Crystal record: GeSi11 (P-4m2)

The starting structure is that of Si (Fd-3m), with 1/12 of the Si replaced by Ge in one ordered arrangement.

We optimised the atoms and lattice with plane-wave PBE in VASP, keeping the symmetry. For comparison we relaxed it with the machine-learned potential PET-OMat-S.

Computing times, on virtual CPUs of a shared server
Method | k-points | One run
PBE (VASP) | 7×7×2 | not given
SCAN (GPAW) | 7×7×2 | 2 min on 2 CPUs
PET-OMat-S | n/a | under 1 s on 1 CPU
One run is the wall time to compute the 12-atom cell from scratch, at fixed geometry with those k-points, plus any analysis of its bands, orbitals and charges, which differs between methods.

The crystal is tetragonal (P-4m2). Its primitive cell in extended XYZ format, in Å:
12
Lattice="3.8828 0 0 0 3.8828 0 0 0 16.4543" pbc="T T T"
Si 1.941 1.941 2.777
Si 1.941 0 1.421
Si 0 0 5.503
Si 0 1.941 4.14
Si 1.941 1.941 8.227
Si 1.941 0 6.865
Si 0 0 10.952
Si 0 1.941 9.589
Si 1.941 1.941 13.677
Si 1.941 0 12.314
Si 0 1.941 15.033
Ge 0 0 0

Method | Formation energy (eV/atom) | Bulk modulus (GPa) | Shear modulus (GPa)
PBE | 0.007 | 87 | 62
PET-OMat-S | 0.005 | 85 | 59

At 0 K, PBE finds no imaginary vibration at the zone centre.